Relaxed structures: LaAu3GaAl

In LaAu3GaAl, every Ga atom was replaced by Si, Ge or In. Each began in the structure of LaAu3GaAl, and the atoms and the lattice relaxed within its symmetry.

LaAu3GaAl (P2/m), relaxed in RPBE (SIESTA):
{"group": "P2/m", "cell": {"a": 5.503, "b": 4.588, "c": 5.627, "beta": 117.46}, "sites": [["Al", "1h", 0.5, 0.5, 0.5], ["Au", "1e", 0.5, 0.5, 0], ["Au", "2m", 0.3285, 0, 0.6423], ["Ga", "1f", 0, 0.5, 0.5], ["La", "1a", 0, 0, 0]]}

LaAu3SiAl (P2/m), relaxed in RPBE (SIESTA):
{"group": "P2/m", "cell": {"a": 5.397, "b": 4.519, "c": 5.655, "beta": 117.29}, "sites": [["Al", "1h", 0.5, 0.5, 0.5], ["Au", "1e", 0.5, 0.5, 0], ["Au", "2m", 0.3226, 0, 0.6383], ["La", "1a", 0, 0, 0], ["Si", "1f", 0, 0.5, 0.5]]}

LaAu3GeAl (P2/m), unstable to distortion according to a learned potential, relaxed in RPBE (SIESTA):
{"group": "P2/m", "cell": {"a": 5.535, "b": 4.614, "c": 5.572, "beta": 115.95}, "sites": [["Al", "1h", 0.5, 0.5, 0.5], ["Au", "1f", 0, 0.5, 0.5], ["Au", "2m", 0.3462, 0, 0.6552], ["Ge", "1e", 0.5, 0.5, 0], ["La", "1a", 0, 0, 0]]}

LaAu3InAl (P2/m), relaxed in RPBE (SIESTA):
{"group": "P2/m", "cell": {"a": 5.588, "b": 4.671, "c": 5.745, "beta": 116.99}, "sites": [["Al", "1h", 0.5, 0.5, 0.5], ["Au", "1f", 0, 0.5, 0.5], ["Au", "2m", 0.3446, 0, 0.6501], ["In", "1e", 0.5, 0.5, 0], ["La", "1a", 0, 0, 0]]}

LaAu3SiAl (P2/m), held on the lattice of LaAu3GaAl, relaxed in PBE (Quantum ESPRESSO):
{"group": "P2/m", "cell": {"a": 5.474, "b": 4.511, "c": 5.588, "beta": 117.68}, "sites": [["Al", "1h", 0.5, 0.5, 0.5], ["Au", "1e", 0.5, 0.5, 0], ["Au", "2m", 0.3236, 0, 0.6385], ["La", "1a", 0, 0, 0], ["Si", "1f", 0, 0.5, 0.5]]}

LaAu3SiAl (P2/m), held on the lattice of LaAu3GaAl, relaxed in RPBE (SIESTA):
{"group": "P2/m", "cell": {"a": 5.503, "b": 4.588, "c": 5.627, "beta": 117.46}, "sites": [["Al", "1h", 0.5, 0.5, 0.5], ["Au", "1e", 0.5, 0.5, 0], ["Au", "2m", 0.3248, 0, 0.6398], ["La", "1a", 0, 0, 0], ["Si", "1f", 0, 0.5, 0.5]]}
